Relaxed structures: MgCdSSe

Films of MgCdSSe with (010) faces were cut to different thicknesses. Each has the bulk's composition, and bare surfaces. Indices refer to the conventional cell of the ordered crystal (Cm). On the hexagonal axes of the simpler crystal in which Mg and Cd aren't told apart, (010) is of the type {11-20}. The in-plane lattice was held at the bulk's, and all atoms relaxed.

MgCdSSe (Cm), relaxed in HSE06:
{"group": "Cm", "cell": {"a": 15.389, "b": 4.194, "c": 7.239, "beta": 117.89}, "sites": [["Cd", "2a", 0.2526, 0.5, 0.4196], ["Cd", "2a", 0.4972, 0, 0.8279], ["Mg", "2a", 0.2589, 0, 0.9266], ["Mg", "2a", 0.4923, 0.5, 0.3275], ["S", "2a", 0.3101, 0, 0.6492], ["S", "2a", 0.3115, 0.5, 0.1389], ["Se", "2a", 0.0574, 0.5, 0.2326], ["Se", "2a", 0.0682, 0, 0.7258]]}

MgCdSSe (Cm), relaxed in r2SCAN+D4:
{"group": "Cm", "cell": {"a": 15.326, "b": 4.173, "c": 7.203, "beta": 117.88}, "sites": [["Cd", "2a", 0.003, 0.5, 0.1724], ["Cd", "2a", 0.2473, 0, 0.5808], ["Mg", "2a", 0.0076, 0, 0.6724], ["Mg", "2a", 0.2413, 0.5, 0.073], ["S", "2a", 0.1884, 0, 0.8613], ["S", "2a", 0.1901, 0.5, 0.3505], ["Se", "2a", 0.4316, 0.5, 0.2742], ["Se", "2a", 0.4425, 0, 0.7671]]}

The (010) surface of MgCdSSe (Cm), 4.2 Å film, relaxed in HSE06:
16
Lattice="13.6013 0.0152 0 -0.0294 7.2391 0 0 0 15.0849" pbc="T T F"
Se 0.958 5.921 6.154
S 11.139 1.226 6.336
Se 7.721 6.038 6.303
S 4.409 1.303 6.603
Cd 13.463 0.825 7.078
Mg 10.068 6.465 7.073
Cd 3.269 6.419 7.179
Mg 6.635 0.824 7.255
Mg 13.421 4.451 7.83
Cd 10.085 2.807 7.906
Mg 3.282 2.838 8.012
Cd 6.648 4.437 8.007
S 11.195 4.93 8.482
S 4.324 4.838 8.749
Se 0.935 2.411 8.782
Se 7.773 2.309 8.931

The (010) surface of MgCdSSe (Cm), 4.2 Å film, relaxed in PBEsol:
16
Lattice="13.5205 0.0001 0 -0.0372 7.182 0 0 0 15.0849" pbc="T T F"
Se 0.935 5.881 6.169
Se 7.684 5.974 6.25
S 11.099 1.219 6.346
S 4.364 1.282 6.541
Cd 13.39 0.801 7.142
Mg 10.003 6.409 7.111
Mg 6.581 0.795 7.237
Cd 3.236 6.367 7.189
Mg 13.323 4.386 7.848
Cd 10.015 2.776 7.896
Cd 6.611 4.392 7.943
Mg 3.261 2.818 7.974
S 11.106 4.873 8.544
S 4.32 4.81 8.739
Se 0.942 2.383 8.835
Se 7.714 2.29 8.916

The (010) surface of MgCdSSe (Cm), 4.2 Å film, relaxed in r2SCAN:
16
Lattice="13.593 0.0203 0 -0.0266 7.2314 0 0 0 15.0849" pbc="T T F"
Se 0.96 5.904 6.157
S 11.139 1.238 6.327
Se 7.722 6.027 6.292
S 4.405 1.314 6.598
Cd 13.457 0.82 7.09
Mg 10.062 6.472 7.071
Cd 3.267 6.423 7.185
Mg 6.628 0.815 7.251
Mg 13.411 4.441 7.834
Cd 10.077 2.817 7.9
Mg 3.279 2.846 8.014
Cd 6.647 4.425 7.995
S 11.188 4.939 8.487
Se 0.938 2.401 8.793
S 4.329 4.844 8.758
Se 7.77 2.299 8.928

The (010) surface of MgCdSSe (Cm), 4.2 Å film, relaxed in r2SCAN+D4:
16
Lattice="13.5479 0.0149 0 -0.0294 7.2029 0 0 0 15.0849" pbc="T T F"
Se 0.957 5.865 6.151
S 11.102 1.243 6.313
Se 7.691 5.986 6.281
S 4.389 1.323 6.59
Cd 13.413 0.803 7.084
Mg 10.026 6.449 7.063
Mg 6.605 0.803 7.245
Cd 3.255 6.403 7.184
Mg 13.364 4.412 7.84
Cd 10.044 2.809 7.901
Mg 3.266 2.84 8.022
Cd 6.624 4.397 8
S 11.148 4.932 8.495
Se 0.932 2.377 8.803
S 4.314 4.837 8.771
Se 7.745 2.271 8.934

The (010) surface of MgCdSSe (Cm), 6.3 Å film, relaxed in HSE06:
24
Lattice="13.6013 0.0152 0 -0.0294 7.2391 0 0 0 17.1698" pbc="T T F"
Se 0.794 5.79 6.308
Se 7.694 5.937 6.268
S 11.041 1.331 6.422
S 4.319 1.304 6.507
Mg 6.626 0.877 6.792
Cd 13.416 0.867 6.82
Cd 3.228 6.364 6.873
Mg 10.072 6.428 6.859
Se 7.68 2.347 8.585
Se 0.986 2.416 8.585
Mg 3.654 2.42 8.585
Cd 10.377 2.487 8.585
Mg 0.013 4.83 8.585
S 4.307 4.817 8.585
Cd 6.903 4.921 8.585
S 11.094 5.01 8.585
Cd 13.416 0.867 10.35
Cd 3.228 6.364 10.297
Mg 10.072 6.428 10.311
Mg 6.626 0.877 10.378
S 4.319 1.304 10.663
S 11.041 1.331 10.748
Se 0.794 5.79 10.862
Se 7.694 5.937 10.902

The (010) surface of MgCdSSe (Cm), 6.3 Å film, relaxed in PBEsol:
24
Lattice="13.5205 0.0001 0 -0.0372 7.182 0 0 0 17.1698" pbc="T T F"
Se 0.787 5.735 6.304
Se 7.634 5.844 6.257
S 10.98 1.334 6.422
S 4.282 1.309 6.488
Mg 6.582 0.841 6.809
Cd 13.322 0.817 6.872
Cd 3.184 6.344 6.922
Mg 9.999 6.373 6.873
Se 7.643 2.331 8.585
Se 0.993 2.39 8.585
Mg 3.652 2.399 8.585
Cd 10.319 2.443 8.585
Mg 0.013 4.794 8.585
S 4.297 4.796 8.585
Cd 6.874 4.894 8.585
S 11.022 4.942 8.585
Cd 3.184 6.344 10.248
Cd 13.322 0.817 10.298
Mg 9.999 6.373 10.297
Mg 6.582 0.841 10.361
S 4.282 1.309 10.682
S 10.98 1.334 10.748
Se 0.787 5.735 10.866
Se 7.634 5.844 10.913

The (010) surface of MgCdSSe (Cm), 6.3 Å film, relaxed in r2SCAN:
24
Lattice="13.593 0.0203 0 -0.0266 7.2314 0 0 0 17.1698" pbc="T T F"
Se 0.796 5.775 6.312
Se 7.691 5.931 6.262
S 11.035 1.338 6.416
S 4.314 1.313 6.505
Mg 6.622 0.88 6.789
Cd 13.405 0.86 6.839
Cd 3.222 6.37 6.893
Mg 10.068 6.423 6.852
Se 7.679 2.345 8.585
Se 0.992 2.415 8.585
Mg 3.652 2.425 8.585
Cd 10.373 2.485 8.585
Mg 0.01 4.818 8.585
S 4.319 4.813 8.585
Cd 6.914 4.924 8.585
S 11.087 5.01 8.585
Cd 13.405 0.86 10.331
Cd 3.222 6.37 10.277
Mg 10.068 6.423 10.318
Mg 6.622 0.88 10.381
S 4.314 1.313 10.664
S 11.035 1.338 10.753
Se 0.796 5.775 10.858
Se 7.691 5.931 10.908

The (010) surface of MgCdSSe (Cm), 6.3 Å film, relaxed in r2SCAN+D4:
24
Lattice="13.5479 0.0149 0 -0.0294 7.2029 0 0 0 17.1698" pbc="T T F"
Se 0.786 5.74 6.308
Se 7.661 5.894 6.257
S 10.996 1.341 6.412
S 4.296 1.314 6.501
Cd 13.361 0.85 6.836
Mg 6.6 0.872 6.784
Mg 10.033 6.397 6.848
Cd 3.207 6.343 6.891
Se 7.653 2.326 8.585
Se 0.992 2.401 8.585
Mg 3.643 2.415 8.585
Cd 10.342 2.476 8.585
Mg 0.008 4.797 8.585
S 4.304 4.796 8.585
Cd 6.895 4.901 8.585
S 11.049 4.995 8.585
Cd 13.361 0.85 10.334
Cd 3.207 6.343 10.279
Mg 10.033 6.397 10.322
Mg 6.6 0.872 10.386
S 4.296 1.314 10.668
S 10.996 1.341 10.757
Se 0.786 5.74 10.861
Se 7.661 5.894 10.913

The (010) surface of MgCdSSe (Cm), 8.3 Å film, relaxed in HSE06:
32
Lattice="13.6013 0.0152 0 -0.0294 7.2391 0 0 0 19.2547" pbc="T T F"
Se 0.792 5.836 6.197
Se 7.686 5.97 6.212
S 11.028 1.275 6.405
S 4.312 1.279 6.546
Mg 6.597 0.839 6.937
Cd 13.394 0.852 6.905
Cd 3.166 6.375 6.987
Mg 10.016 6.429 6.993
Mg 13.575 4.832 8.39
Cd 6.837 4.859 8.414
Mg 3.595 2.45 8.524
Cd 10.334 2.486 8.476
Se 0.962 2.441 8.603
S 4.278 4.824 8.641
S 11.095 4.95 8.6
Se 7.66 2.345 8.686
S 11.094 1.212 10.614
Se 0.845 5.957 10.568
S 4.309 1.323 10.655
Se 7.748 6.068 10.652
Mg 10.381 6.077 10.731
Cd 0.051 1.232 10.841
Cd 3.519 6.098 10.779
Mg 6.789 1.205 10.864
Mg 3.23 2.802 12.262
Cd 9.981 2.763 12.268
Cd 6.579 4.464 12.349
Mg 13.383 4.466 12.318
S 11.098 4.906 12.709
S 4.212 4.886 12.85
Se 0.9 2.343 13.043
Se 7.607 2.224 13.058

The (010) surface of MgCdSSe (Cm), 8.3 Å film, relaxed in PBEsol:
32
Lattice="13.5205 0.0001 0 -0.0372 7.182 0 0 0 19.2547" pbc="T T F"
Se 0.783 5.794 6.196
Se 7.629 5.882 6.202
S 10.968 1.277 6.427
S 4.273 1.273 6.516
Mg 6.544 0.792 6.971
Cd 13.299 0.805 6.977
Cd 3.122 6.347 7.036
Mg 9.929 6.387 7.048
Mg -0.023 4.78 8.391
Cd 6.798 4.817 8.411
Mg 3.587 2.422 8.513
Cd 10.276 2.455 8.497
Se 0.965 2.414 8.629
S 4.259 4.796 8.642
S 11.029 4.89 8.623
Se 7.623 2.325 8.693
S 11.038 1.205 10.612
S 4.287 1.299 10.632
Se 0.844 5.916 10.562
Se 7.707 6.005 10.626
Mg 10.329 6.014 10.742
Cd 0.056 1.226 10.844
Cd 3.497 6.046 10.757
Mg 6.756 1.189 10.864
Mg 3.187 2.796 12.206
Cd 9.901 2.756 12.219
Cd 6.52 4.396 12.278
Mg 13.286 4.383 12.283
S 11.015 4.864 12.739
S 4.189 4.868 12.828
Se 7.562 2.203 13.058
Se 0.888 2.291 13.053

The (010) surface of MgCdSSe (Cm), 8.3 Å film, relaxed in r2SCAN:
32
Lattice="13.593 0.0203 0 -0.0266 7.2314 0 0 0 19.2547" pbc="T T F"
Se 0.791 5.824 6.202
Se 7.684 5.962 6.204
S 11.021 1.284 6.4
S 4.307 1.285 6.548
Mg 6.594 0.839 6.935
Cd 13.381 0.846 6.93
Cd 3.156 6.38 7.009
Mg 10.012 6.427 6.986
Mg 13.567 4.829 8.395
Cd 6.843 4.857 8.41
Mg 3.592 2.451 8.527
Cd 10.332 2.487 8.48
Se 0.966 2.44 8.609
S 4.285 4.819 8.644
S 11.089 4.952 8.598
Se 7.66 2.342 8.686
S 11.095 1.213 10.61
Se 0.85 5.948 10.569
Se 7.749 6.066 10.645
S 4.306 1.326 10.656
Mg 10.375 6.077 10.727
Cd 0.06 1.231 10.845
Cd 3.523 6.093 10.775
Mg 6.784 1.203 10.86
Cd 9.966 2.774 12.246
Mg 3.229 2.801 12.269
Cd 6.571 4.452 12.325
Mg 13.377 4.464 12.32
S 11.09 4.91 12.707
S 4.212 4.889 12.855
Se 7.601 2.219 13.053
Se 0.901 2.337 13.051

The (010) surface of MgCdSSe (Cm), 8.3 Å film, relaxed in r2SCAN+D4:
32
Lattice="13.5479 0.0149 0 -0.0294 7.2029 0 0 0 19.2547" pbc="T T F"
Se 0.784 5.79 6.201
Se 7.653 5.926 6.2
S 10.983 1.285 6.394
S 4.289 1.287 6.548
Mg 6.571 0.831 6.933
Cd 13.336 0.835 6.933
Cd 3.141 6.354 7.017
Mg 9.976 6.401 6.982
Cd 6.822 4.833 8.411
Mg 13.52 4.801 8.395
Mg 3.582 2.443 8.531
Cd 10.298 2.478 8.477
Se 0.965 2.426 8.614
S 11.05 4.935 8.599
Se 7.633 2.323 8.69
S 4.271 4.803 8.653
S 11.059 1.209 10.602
Se 0.845 5.917 10.565
Se 7.724 6.035 10.641
S 4.291 1.326 10.656
Mg 10.341 6.052 10.724
Cd 0.063 1.224 10.843
Cd 3.51 6.072 10.777
Mg 6.761 1.192 10.859
Cd 9.93 2.76 12.238
Mg 3.217 2.792 12.272
Cd 6.548 4.429 12.322
Mg 13.331 4.439 12.321
S 11.048 4.896 12.707
S 4.195 4.879 12.861
Se 7.572 2.196 13.053
Se 0.894 2.317 13.055

The (010) surface of MgCdSSe (Cm), 10.4 Å film, relaxed in HSE06:
40
Lattice="13.6013 0.0152 0 -0.0294 7.2391 0 0 0 21.3396" pbc="T T F"
Se 0.755 5.808 6.24
Se 7.672 5.944 6.202
S 10.991 1.288 6.437
S 4.281 1.272 6.55
Mg 6.58 0.834 6.838
Cd 13.362 0.846 6.853
Cd 3.144 6.365 6.957
Mg 9.994 6.429 6.985
Cd 6.834 4.881 8.445
Se 0.963 2.454 8.509
Cd 10.321 2.482 8.542
Mg 13.565 4.845 8.472
Mg 3.591 2.418 8.569
Se 7.65 2.36 8.554
S 4.272 4.794 8.587
S 11.082 4.955 8.604
Cd 0.048 1.243 10.67
Mg 6.767 1.222 10.67
S 11.088 1.238 10.67
S 4.297 1.265 10.67
Se 0.816 5.946 10.67
Cd 3.496 6.039 10.67
Se 7.739 6.084 10.67
Mg 10.357 6.099 10.67
S 11.082 4.955 12.736
Mg 3.591 2.418 12.771
Se 7.65 2.36 12.786
Se 0.963 2.454 12.831
Cd 10.321 2.482 12.798
S 4.272 4.794 12.752
Mg 13.565 4.845 12.867
Cd 6.834 4.881 12.894
Cd 3.144 6.365 14.383
Mg 9.994 6.429 14.354
Mg 6.58 0.834 14.502
Cd 13.362 0.846 14.486
S 4.281 1.272 14.789
S 10.991 1.288 14.903
Se 0.755 5.808 15.1
Se 7.672 5.944 15.138

The (010) surface of MgCdSSe (Cm), 10.4 Å film, relaxed in PBEsol:
40
Lattice="13.5205 0.0001 0 -0.0372 7.182 0 0 0 21.3396" pbc="T T F"
Se 0.752 5.755 6.247
Se 7.605 5.855 6.204
S 4.235 1.277 6.54
S 10.928 1.289 6.454
Mg 6.522 0.794 6.875
Cd 13.263 0.79 6.921
Cd 3.1 6.342 7.023
Mg 9.903 6.383 7.029
Se 0.963 2.422 8.524
Cd 6.792 4.847 8.46
Mg 13.487 4.79 8.481
Se 7.614 2.345 8.557
Mg 3.578 2.395 8.58
Cd 10.266 2.446 8.561
S 4.252 4.771 8.605
S 11.013 4.89 8.611
Cd 0.049 1.234 10.67
S 4.278 1.245 10.67
Mg 6.74 1.21 10.67
S 11.029 1.226 10.67
Se 0.816 5.903 10.67
Cd 3.471 5.996 10.67
Se 7.696 6.017 10.67
Mg 10.306 6.029 10.67
S 4.252 4.771 12.734
S 11.013 4.89 12.729
Se 7.614 2.345 12.783
Se 0.963 2.422 12.816
Mg 3.578 2.395 12.76
Cd 10.266 2.446 12.779
Cd 6.792 4.847 12.879
Mg 13.487 4.79 12.859
Cd 3.1 6.342 14.317
Mg 9.903 6.383 14.31
Cd 13.263 0.79 14.419
Mg 6.522 0.794 14.465
S 4.235 1.277 14.8
S 10.928 1.289 14.885
Se 0.752 5.755 15.093
Se 7.605 5.855 15.135

The (010) surface of MgCdSSe (Cm), 10.4 Å film, relaxed in r2SCAN:
40
Lattice="13.593 0.0203 0 -0.0266 7.2314 0 0 0 21.3396" pbc="T T F"
Se 0.755 5.795 6.245
Se 7.669 5.937 6.199
S 10.985 1.296 6.433
S 4.276 1.279 6.552
Mg 6.575 0.835 6.838
Cd 13.349 0.84 6.877
Cd 3.135 6.371 6.981
Mg 9.989 6.425 6.98
Cd 6.838 4.882 8.447
Se 0.967 2.452 8.515
Cd 10.319 2.483 8.545
Mg 13.558 4.842 8.477
Mg 3.586 2.419 8.572
Se 7.649 2.359 8.553
S 4.277 4.789 8.592
S 11.077 4.955 8.604
Cd 0.049 1.236 10.67
Mg 6.766 1.228 10.67
S 11.083 1.237 10.67
S 4.297 1.27 10.67
Se 0.823 5.935 10.67
Cd 3.501 6.04 10.67
Se 7.736 6.082 10.67
Mg 10.347 6.093 10.67
S 4.277 4.789 12.748
S 11.077 4.955 12.735
Mg 3.586 2.419 12.767
Se 7.649 2.359 12.787
Se 0.967 2.452 12.825
Cd 10.319 2.483 12.795
Mg 13.558 4.842 12.862
Cd 6.838 4.882 12.893
Cd 3.135 6.371 14.359
Mg 9.989 6.425 14.359
Mg 6.575 0.835 14.501
Cd 13.349 0.84 14.463
S 4.276 1.279 14.787
S 10.985 1.296 14.907
Se 0.755 5.795 15.094
Se 7.669 5.937 15.141

The (010) surface of MgCdSSe (Cm), 10.4 Å film, relaxed in r2SCAN+D4:
40
Lattice="13.5479 0.0149 0 -0.0294 7.2029 0 0 0 21.3396" pbc="T T F"
Se 0.746 5.762 6.248
Se 7.639 5.9 6.199
S 10.945 1.298 6.435
S 4.258 1.28 6.553
Mg 6.553 0.827 6.837
Cd 13.305 0.831 6.883
Cd 3.12 6.344 6.987
Mg 9.954 6.399 6.982
Se 0.967 2.44 8.521
Mg 13.51 4.815 8.481
Cd 6.817 4.859 8.453
Se 7.622 2.34 8.558
Mg 3.577 2.409 8.576
Cd 10.285 2.473 8.552
S 4.263 4.771 8.598
S 11.038 4.938 8.609
Cd 0.051 1.229 10.67
Mg 6.742 1.217 10.67
S 11.047 1.232 10.67
S 4.281 1.266 10.67
Se 0.815 5.905 10.67
Cd 3.485 6.017 10.67
Se 7.712 6.052 10.67
Mg 10.312 6.069 10.67
S 4.263 4.771 12.741
S 11.038 4.938 12.73
Se 7.622 2.34 12.781
Se 0.967 2.44 12.818
Mg 3.577 2.409 12.763
Cd 10.285 2.473 12.788
Mg 13.51 4.815 12.858
Cd 6.817 4.859 12.887
Cd 3.12 6.344 14.353
Mg 9.954 6.399 14.358
Mg 6.553 0.827 14.503
Cd 13.305 0.831 14.456
S 4.258 1.28 14.787
S 10.945 1.298 14.904
Se 0.746 5.762 15.092
Se 7.639 5.9 15.141
